Relaxed structures: PbHg4S5

In PbHg4S5, every S atom was replaced by Se or Te. Each began in the structure of PbHg4S5, and the atoms and the lattice relaxed within its symmetry.

PbHg4S5 (Imm2), relaxed in HSE06:
{"group": "Imm2", "cell": {"a": 4.235, "b": 21.86, "c": 5.978}, "sites": [["Hg", "4d", 0, 0.2057, 0.0062], ["Hg", "4d", 0, 0.3932, 0.9981], ["Pb", "2a", 0, 0, 0.0004], ["S", "2b", 0, 0.5, 0.1978], ["S", "4d", 0, 0.1113, 0.2606], ["S", "4d", 0, 0.3001, 0.2609]]}

PbHg4S5 (Imm2), relaxed in PBEsol:
{"group": "Imm2", "cell": {"a": 4.206, "b": 21.666, "c": 5.914}, "sites": [["Hg", "4d", 0, 0.206, 0.9962], ["Hg", "4d", 0, 0.3941, 0.0012], ["Pb", "2a", 0, 0, 0.9954], ["S", "2b", 0, 0.5, 0.8006], ["S", "4d", 0, 0.1116, 0.7395], ["S", "4d", 0, 0.3003, 0.7401]]}

PbHg4S5 (Imm2), relaxed in r2SCAN:
{"group": "Imm2", "cell": {"a": 4.24, "b": 21.964, "c": 5.943}, "sites": [["Hg", "4d", 0, 0.2072, 0.9932], ["Hg", "4d", 0, 0.3939, 0.0031], ["Pb", "2a", 0, 0, 0.9964], ["S", "2b", 0, 0.5, 0.8015], ["S", "4d", 0, 0.1119, 0.7414], ["S", "4d", 0, 0.3009, 0.7384]]}

PbHg4Se5 (Imm2), relaxed in HSE06:
{"group": "Imm2", "cell": {"a": 4.408, "b": 22.796, "c": 6.243}, "sites": [["Hg", "4d", 0, 0.2059, 0.0091], ["Hg", "4d", 0, 0.3928, 0.9981], ["Pb", "2a", 0, 0, 0.9976], ["Se", "2b", 0, 0.5, 0.197], ["Se", "4d", 0, 0.1105, 0.2583], ["Se", "4d", 0, 0.3002, 0.2623]]}

PbHg4Se5 (Imm2), relaxed in PBEsol:
{"group": "Imm2", "cell": {"a": 4.381, "b": 22.619, "c": 6.175}, "sites": [["Hg", "4d", 0, 0.2062, 0.9924], ["Hg", "4d", 0, 0.3934, 0.0013], ["Pb", "2a", 0, 0, 0.9995], ["Se", "2b", 0, 0.5, 0.8021], ["Se", "4d", 0, 0.1105, 0.7422], ["Se", "4d", 0, 0.3004, 0.7382]]}

PbHg4Se5 (Imm2), relaxed in r2SCAN:
{"group": "Imm2", "cell": {"a": 4.41, "b": 22.924, "c": 6.201}, "sites": [["Hg", "4d", 0, 0.208, 0.0112], ["Hg", "4d", 0, 0.3935, 0.9959], ["Pb", "2a", 0, 0, 0.0004], ["Se", "2b", 0, 0.5, 0.1972], ["Se", "4d", 0, 0.1111, 0.2553], ["Se", "4d", 0, 0.3014, 0.2638]]}

PbHg4Te5 (Imm2), relaxed in PBEsol:
{"group": "Imm2", "cell": {"a": 4.635, "b": 24.011, "c": 6.587}, "sites": [["Hg", "4d", 0, 0.2069, 0.9916], ["Hg", "4d", 0, 0.3931, 0.0013], ["Pb", "2a", 0, 0, 0.9997], ["Te", "2b", 0, 0.5, 0.8044], ["Te", "4d", 0, 0.1109, 0.743], ["Te", "4d", 0, 0.3006, 0.737]]}

PbHg4Te5 (Imm2), relaxed in r2SCAN:
{"group": "Imm2", "cell": {"a": 4.674, "b": 24.35, "c": 6.633}, "sites": [["Hg", "4d", 0, 0.2083, 0.989], ["Hg", "4d", 0, 0.3931, 0.0036], ["Pb", "2a", 0, 0, 0.9994], ["Te", "2b", 0, 0.5, 0.8042], ["Te", "4d", 0, 0.1115, 0.7449], ["Te", "4d", 0, 0.3013, 0.7357]]}

PbHg4Se5 (Imm2), held on the lattice of PbHg4S5, relaxed in HSE06:
{"group": "Imm2", "cell": {"a": 4.235, "b": 21.849, "c": 5.981}, "sites": [["Hg", "4d", 0, 0.2231, 0.0053], ["Hg", "4d", 0, 0.4024, 0.0229], ["Pb", "2a", 0, 0, 0.9623], ["Se", "2b", 0, 0.5, 0.7753], ["Se", "4d", 0, 0.1196, 0.7523], ["Se", "4d", 0, 0.3103, 0.7256]]}

PbHg4Se5 (Imm2), held on the lattice of PbHg4S5, relaxed in PBEsol:
{"group": "Imm2", "cell": {"a": 4.206, "b": 21.666, "c": 5.914}, "sites": [["Hg", "4d", 0, 0.2295, 0.9866], ["Hg", "4d", 0, 0.4051, 0.9691], ["Pb", "2a", 0, 0, 0.0515], ["Se", "2b", 0, 0.5, 0.2339], ["Se", "4d", 0, 0.123, 0.2438], ["Se", "4d", 0, 0.3137, 0.2827]]}

PbHg4Se5 (Imm2), held on the lattice of PbHg4S5, relaxed in r2SCAN:
{"group": "Imm2", "cell": {"a": 4.24, "b": 21.969, "c": 5.941}, "sites": [["Hg", "4d", 0, 0.2288, 0.0127], ["Hg", "4d", 0, 0.4048, 0.0298], ["Pb", "2a", 0, 0, 0.9502], ["Se", "2b", 0, 0.5, 0.7673], ["Se", "4d", 0, 0.1222, 0.7547], ["Se", "4d", 0, 0.3127, 0.7191]]}
